Relaxed structures: Ga3As2Sb

In Ga3As2Sb, every As atom was replaced by N or P. Each began in the structure of Ga3As2Sb, and the atoms and the lattice relaxed within its symmetry.

Ga3As2Sb (P2/m), unstable to distortion according to a learned potential, relaxed in PBEsol (VASP):
{"group": "P2/m", "cell": {"a": 6.652, "b": 3.879, "c": 9.408, "beta": 90.18}, "sites": [["As", "1a", 0, 0, 0], ["As", "1e", 0.5, 0.5, 0], ["As", "2m", 0.3347, 0, 0.3313], ["Ga", "1c", 0, 0, 0.5], ["Ga", "1h", 0.5, 0.5, 0.5], ["Ga", "2m", 0.3471, 0, 0.8487], ["Ga", "2n", 0.1814, 0.5, 0.1583], ["Sb", "2n", 0.1661, 0.5, 0.6713]]}

Ga3P2Sb (P2/m), unstable to distortion according to a learned potential, relaxed in r2SCAN (VASP):
{"group": "P2/m", "cell": {"a": 6.499, "b": 3.742, "c": 9.44, "beta": 90.01}, "sites": [["Ga", "1c", 0, 0, 0.5], ["Ga", "1h", 0.5, 0.5, 0.5], ["Ga", "2m", 0.3509, 0, 0.1428], ["Ga", "2n", 0.1896, 0.5, 0.8424], ["P", "1a", 0, 0, 0], ["P", "1e", 0.5, 0.5, 0], ["P", "2m", 0.336, 0, 0.6769], ["Sb", "2n", 0.1707, 0.5, 0.3287]]}

Ga3P2Sb (P2/m), unstable to distortion according to a learned potential, relaxed in PBEsol (VASP):
{"group": "P2/m", "cell": {"a": 6.458, "b": 3.715, "c": 9.388, "beta": 90.32}, "sites": [["Ga", "1c", 0, 0, 0.5], ["Ga", "1h", 0.5, 0.5, 0.5], ["Ga", "2m", 0.3524, 0, 0.143], ["Ga", "2n", 0.1883, 0.5, 0.8433], ["P", "1a", 0, 0, 0], ["P", "1e", 0.5, 0.5, 0], ["P", "2m", 0.3373, 0, 0.6725], ["Sb", "2n", 0.1687, 0.5, 0.3256]]}

Ga3P2Sb (P2/m), held on the lattice of Ga3As2Sb, relaxed in r2SCAN (VASP):
{"group": "P2/m", "cell": {"a": 6.66, "b": 3.87, "c": 9.566, "beta": 90.25}, "sites": [["Ga", "1c", 0, 0, 0.5], ["Ga", "1h", 0.5, 0.5, 0.5], ["Ga", "2m", 0.3563, 0, 0.8568], ["Ga", "2n", 0.1959, 0.5, 0.158], ["P", "1a", 0, 0, 0], ["P", "1e", 0.5, 0.5, 0], ["P", "2m", 0.3408, 0, 0.314], ["Sb", "2n", 0.1696, 0.5, 0.6665]]}

Ga3P2Sb (P2/m), held on the lattice of Ga3As2Sb, relaxed in PBEsol (VASP):
{"group": "P2/m", "cell": {"a": 6.653, "b": 3.878, "c": 9.407, "beta": 90.18}, "sites": [["Ga", "1c", 0, 0, 0.5], ["Ga", "1h", 0.5, 0.5, 0.5], ["Ga", "2m", 0.3574, 0, 0.8557], ["Ga", "2n", 0.1924, 0.5, 0.157], ["P", "1a", 0, 0, 0], ["P", "1e", 0.5, 0.5, 0], ["P", "2m", 0.3407, 0, 0.3225], ["Sb", "2n", 0.1656, 0.5, 0.6717]]}
